Relaxed structures: PbSi7C4Ge4

In PbSi7C4Ge4, every Pb atom was replaced by Zr, Nb, Hf or Ta. Each began in the structure of PbSi7C4Ge4, and the atoms and the lattice relaxed within its symmetry.

TaSi7C4Ge4 (P3m1), unstable to distortion according to a learned potential, relaxed in rev-vdW-DF2 (VASP):
{"group": "P3m1", "cell": {"a": 3.034, "c": 29.897}, "sites": [["C", "1a", 0, 0, 0.0532], ["C", "1a", 0, 0, 0.6146], ["C", "1b", "1/3", "2/3", 0.9683], ["C", "1c", "2/3", "1/3", 0.8835], ["Ge", "1b", "1/3", "2/3", 0.3132], ["Ge", "1b", "1/3", "2/3", 0.7208], ["Ge", "1c", "2/3", "1/3", 0.1551], ["Ge", "1c", "2/3", "1/3", 0.4648], ["Si", "1a", 0, 0, 0.5511], ["Si", "1a", 0, 0, 0.9891], ["Si", "1b", "1/3", "2/3", 0.6365], ["Si", "1b", "1/3", "2/3", 0.9043], ["Si", "1c", "2/3", "1/3", 0.0742], ["Si", "1c", "2/3", "1/3", 0.3787], ["Si", "1c", "2/3", "1/3", 0.8192], ["Ta", "1b", "1/3", "2/3", 0.2253]]}
